Relaxed structures: Zn6S5Se

Films of Zn6S5Se with (100) faces were cut to different thicknesses. Each has the bulk's composition, and bare surfaces. Indices refer to the conventional cell of the ordered crystal (C2). On the cubic axes of the simpler crystal in which S and Se aren't told apart, (100) is of the type {110}. The in-plane lattice was held at the bulk's, and all atoms relaxed.

Zn6S5Se (C2), relaxed in HSE06:
{"group": "C2", "cell": {"a": 12.231, "b": 5.47, "c": 7.737, "beta": 108.43}, "sites": [["S", "2a", 0, 0.9169, 0], ["S", "4c", 0.1666, 0.4165, 0.3306], ["S", "4c", 0.168, 0.4161, 0.8366], ["Se", "2b", 0, 0.9177, 0.5], ["Zn", "4c", 0.0008, 0.6588, 0.7576], ["Zn", "4c", 0.167, 0.1644, 0.083], ["Zn", "4c", 0.172, 0.1768, 0.5864]]}

Zn6S5Se (C2), relaxed in PBEsol:
{"group": "C2", "cell": {"a": 12.078, "b": 5.401, "c": 7.64, "beta": 108.43}, "sites": [["S", "2a", 0, 0.9171, 0], ["S", "4c", 0.1666, 0.4165, 0.3305], ["S", "4c", 0.168, 0.4161, 0.8367], ["Se", "2b", 0, 0.9178, 0.5], ["Zn", "4c", 0.0009, 0.6583, 0.758], ["Zn", "4c", 0.167, 0.1643, 0.083], ["Zn", "4c", 0.1723, 0.1774, 0.5865]]}

Zn6S5Se (C2), relaxed in r2SCAN:
{"group": "C2", "cell": {"a": 12.151, "b": 5.434, "c": 7.686, "beta": 108.43}, "sites": [["S", "2a", 0, 0.917, 0], ["S", "4c", 0.1666, 0.4165, 0.3306], ["S", "4c", 0.1681, 0.4161, 0.8367], ["Se", "2b", 0, 0.9177, 0.5], ["Zn", "4c", 0.0009, 0.6586, 0.7578], ["Zn", "4c", 0.167, 0.1644, 0.083], ["Zn", "4c", 0.1721, 0.1771, 0.5865]]}

The (100) surface of Zn6S5Se (C2), 5.7 Å film, relaxed in HSE06:
12
Lattice="5.4702 0 0 0 7.7373 0 0 0 16.9484" pbc="T T F"
S 4.972 3.904 6.437
S 4.972 7.704 6.437
Zn 3.931 1.935 6.852
Zn 3.82 5.804 6.893
Se 2.131 1.935 8.474
Zn 0.69 3.93 8.474
S 2.128 5.804 8.474
Zn 0.69 7.678 8.474
Zn 3.931 1.935 10.096
Zn 3.82 5.804 10.055
S 4.972 3.904 10.512
S 4.972 7.704 10.512

The (100) surface of Zn6S5Se (C2), 5.7 Å film, relaxed in PBEsol:
12
Lattice="5.4013 0 0 0 7.64 0 0 0 16.9484" pbc="T T F"
S 4.919 3.857 6.44
S 4.92 7.605 6.44
Zn 3.895 1.911 6.901
Zn 3.781 5.731 6.942
Se 2.087 1.911 8.474
Zn 0.656 3.884 8.474
S 2.083 5.731 8.474
Zn 0.656 7.578 8.474
Zn 3.895 1.911 10.048
Zn 3.781 5.731 10.006
S 4.92 3.857 10.508
S 4.919 7.605 10.508

The (100) surface of Zn6S5Se (C2), 5.7 Å film, relaxed in r2SCAN:
12
Lattice="5.434 0 0 0 7.6866 0 0 0 16.9484" pbc="T T F"
S 4.941 3.879 6.441
S 4.941 7.653 6.441
Zn 3.913 1.923 6.879
Zn 3.8 5.766 6.92
Se 2.11 1.923 8.474
Zn 0.675 3.905 8.474
S 2.106 5.766 8.474
Zn 0.675 7.627 8.474
Zn 3.8 5.766 10.028
Zn 3.913 1.923 10.07
S 4.941 3.879 10.507
S 4.941 7.653 10.507

The (100) surface of Zn6S5Se (C2), 11.5 Å film, relaxed in HSE06:
24
Lattice="5.4702 0 0 0 7.7373 0 0 0 22.6779" pbc="T T F"
S 5.016 3.912 6.385
S 5.014 7.696 6.378
Zn 4.018 1.935 6.866
Zn 3.89 5.804 6.939
Zn 0.794 3.929 8.346
Zn 0.787 7.679 8.342
Se 2.205 1.933 8.443
S 2.2 5.806 8.49
S 4.949 3.886 10.345
S 4.953 7.722 10.345
Zn 3.574 5.802 10.437
Zn 3.626 1.938 10.462
Zn 0.89 0 12.215
Zn 0.839 3.873 12.241
S 2.218 1.952 12.333
S 2.214 5.788 12.333
Se 4.941 0.004 14.235
S 4.935 3.868 14.188
Zn 3.522 1.995 14.336
Zn 3.529 5.745 14.332
Zn 1.155 3.87 15.739
Zn 1.283 0.002 15.812
S 2.279 1.978 16.3
S 2.281 5.762 16.293

The (100) surface of Zn6S5Se (C2), 11.5 Å film, relaxed in PBEsol:
24
Lattice="5.4013 0 0 0 7.64 0 0 0 22.6779" pbc="T T F"
S 4.964 3.866 6.423
S 4.963 7.597 6.416
Zn 3.988 1.911 6.947
Zn 3.855 5.732 7.022
Zn 0.771 3.883 8.381
Zn 0.762 7.58 8.377
Se 2.17 1.909 8.482
S 2.165 5.734 8.533
S 4.883 3.838 10.354
Zn 3.524 5.729 10.449
S 4.886 7.624 10.357
Zn 3.578 1.913 10.475
Zn 0.877 -0.001 12.203
Zn 0.824 3.824 12.229
S 2.186 1.928 12.321
S 2.183 5.715 12.324
S 4.865 3.819 14.145
Se 4.871 0.004 14.196
Zn 3.463 1.973 14.301
Zn 3.472 5.67 14.297
Zn 1.288 0.002 15.731
Zn 1.154 3.821 15.656
S 2.262 1.956 16.262
S 2.263 5.687 16.255

The (100) surface of Zn6S5Se (C2), 11.5 Å film, relaxed in r2SCAN:
24
Lattice="5.434 0 0 0 7.6866 0 0 0 22.6779" pbc="T T F"
S 4.987 3.887 6.408
S 4.984 7.645 6.401
Zn 4.004 1.923 6.909
Zn 3.873 5.766 6.982
Zn 0.783 3.905 8.365
Zn 0.775 7.627 8.36
Se 2.188 1.921 8.461
S 2.183 5.768 8.51
S 4.914 3.861 10.351
Zn 3.547 5.764 10.442
S 4.918 7.671 10.352
Zn 3.6 1.925 10.468
Zn 0.883 0 12.21
Zn 0.83 3.847 12.236
S 2.201 1.94 12.326
S 2.197 5.75 12.327
Se 4.905 0.004 14.217
S 4.9 3.843 14.168
Zn 3.492 1.984 14.317
Zn 3.5 5.706 14.313
Zn 1.156 3.845 15.696
Zn 1.287 0.002 15.769
S 2.267 1.966 16.277
S 2.27 5.724 16.27

The (100) surface of Zn6S5Se (C2), 17.2 Å film, relaxed in HSE06:
36
Lattice="5.4702 0 0 0 7.7373 0 0 0 28.4074" pbc="T T F"
S 5.039 7.697 6.342
S 5.043 3.913 6.356
Zn 4.043 1.935 6.825
Zn 3.913 5.805 6.897
Zn 0.815 3.929 8.323
Zn 0.807 7.679 8.31
Se 2.227 1.934 8.398
S 2.223 5.807 8.447
S 4.977 3.886 10.327
S 4.977 7.722 10.315
Zn 3.652 1.94 10.409
Zn 3.601 5.8 10.383
Zn 0.916 0 12.197
S 2.23 1.956 12.271
Zn 0.848 3.873 12.254
S 2.225 5.785 12.269
Se 4.976 0.002 14.204
Zn 3.56 1.992 14.207
S 4.972 3.87 14.204
Zn 3.56 5.749 14.201
S 2.225 1.956 16.138
S 2.23 5.784 16.137
Zn 0.916 0.003 16.211
Zn 0.848 3.868 16.153
Zn 3.601 1.941 18.024
Zn 3.652 5.801 17.998
S 4.977 0.019 18.092
S 4.977 3.855 18.081
S 2.223 1.934 19.961
Se 2.227 5.807 20.009
Zn 0.807 0.062 20.097
Zn 0.815 3.812 20.084
Zn 3.913 1.936 21.51
Zn 4.043 5.805 21.582
S 5.039 0.044 22.066
S 5.043 3.828 22.052

The (100) surface of Zn6S5Se (C2), 17.2 Å film, relaxed in PBEsol:
36
Lattice="5.4013 0 0 0 7.64 0 0 0 28.4074" pbc="T T F"
S 4.993 3.867 6.432
S 4.989 7.597 6.416
Zn 4.013 1.911 6.942
Zn 3.879 5.733 7.017
Zn 0.793 3.883 8.396
Zn 0.783 7.58 8.382
Se 2.193 1.909 8.473
S 2.187 5.734 8.525
S 4.912 3.838 10.374
Zn 3.552 5.727 10.431
S 4.911 7.625 10.364
Zn 3.604 1.916 10.457
Zn 0.906 0.001 12.219
S 2.199 1.933 12.295
Zn 0.834 3.824 12.278
S 2.194 5.711 12.295
Se 4.912 0.002 14.204
Zn 3.511 1.97 14.206
S 4.909 3.822 14.204
Zn 3.511 5.674 14.201
S 2.194 1.933 16.112
Zn 0.834 3.82 16.129
S 2.199 5.71 16.113
Zn 0.906 0.003 16.189
S 4.911 0.019 18.044
Zn 3.552 1.917 17.976
S 4.912 3.806 18.033
Zn 3.604 5.728 17.951
S 2.187 1.909 19.882
Se 2.193 5.735 19.935
Zn 0.783 0.064 20.025
Zn 0.793 3.76 20.011
Zn 3.879 1.911 21.39
Zn 4.013 5.733 21.465
S 4.989 0.047 21.991
S 4.993 3.777 21.975

The (100) surface of Zn6S5Se (C2), 17.2 Å film, relaxed in r2SCAN:
36
Lattice="5.434 0 0 0 7.6866 0 0 0 28.4074" pbc="T T F"
S 5.014 3.888 6.398
S 5.01 7.645 6.384
Zn 4.029 1.923 6.887
Zn 3.897 5.768 6.96
Zn 0.796 7.628 8.348
Se 2.21 1.921 8.435
Zn 0.804 3.905 8.361
S 2.205 5.769 8.486
S 4.942 7.672 10.341
Zn 3.626 1.927 10.434
S 4.943 3.861 10.352
Zn 3.575 5.762 10.408
Zn 0.91 0 12.209
S 2.214 1.944 12.283
Zn 0.84 3.847 12.267
S 2.209 5.746 12.282
Se 4.942 0.002 14.204
Zn 3.534 1.98 14.207
S 4.938 3.845 14.204
Zn 3.534 5.71 14.201
S 2.209 1.944 16.125
Zn 0.84 3.843 16.141
S 2.214 5.746 16.124
Zn 0.91 0.003 16.199
Zn 3.575 1.928 17.999
Zn 3.626 5.763 17.974
S 4.942 0.019 18.067
S 4.943 3.829 18.055
S 2.205 1.921 19.922
Zn 0.804 3.785 20.046
Se 2.21 5.769 19.972
Zn 0.796 0.062 20.059
Zn 3.897 1.923 21.447
Zn 4.029 5.767 21.52
S 5.01 0.045 22.024
S 5.014 3.802 22.009
